Relaxed structures: CoAl

The amount of Sn in CoAl was varied, by putting it in place of one Al atom (next to 9 Al and 3 Co) in cells of 24 and 12 atoms. In each cell the atoms and the lattice relaxed.

CoAl (P-3m1), spin-polarized, relaxed in PBEsol (VASP):
{"group": "P-3m1", "cell": {"a": 2.663, "c": 12.442}, "sites": [["Al", "1a", 0, 0, 0], ["Al", "2d", "1/3", "2/3", 0.1941], ["Co", "1b", 0, 0, 0.5], ["Co", "2d", "1/3", "2/3", 0.6504]]}

Sn substituting for Al (next to 9 Al and 3 Co) in CoAl (P-3m1), 8.33% Sn, spin-polarized, relaxed in PBEsol (VASP):
{"group": "P3m1", "cell": {"a": 5.359, "c": 12.66}, "sites": [["Al", "1b", "1/3", "2/3", 0.1986], ["Al", "1c", "2/3", "1/3", 0.9923], ["Al", "3d", 0.0001, 0.5001, 0.8011], ["Al", "3d", 0.1685, 0.337, 0.01], ["Al", "3d", 0.3335, 0.1668, 0.1977], ["Co", "1a", 0, 0, 0.3512], ["Co", "1b", "1/3", "2/3", 0.6477], ["Co", "1c", "2/3", "1/3", 0.4969], ["Co", "3d", 0.0001, 0.5001, 0.3502], ["Co", "3d", 0.1682, 0.3364, 0.4982], ["Co", "3d", 0.3431, 0.1715, 0.6439], ["Sn", "1a", 0, 0, 0.8103]]}

Sn substituting for Al (next to 9 Al and 3 Co) in CoAl (P-3m1), 16.7% Sn, spin-polarized, relaxed in PBEsol (VASP):
12
Lattice="2.7424 0 0 -1.3712 2.375 0 0 0 25.2597" pbc="T T T"
Al 0 1.583 2.275
Co 1.371 0.792 4.158
Co 0 0 5.994
Co 0 1.583 7.807
Sn 1.371 0.792 10.031
Al 0 0 12.997
Al 0 1.583 15.415
Co 1.371 0.792 17.316
Co 0 0 19.151
Co 0 1.583 20.98
Al 1.371 0.792 22.865
Al 0 0 25.199
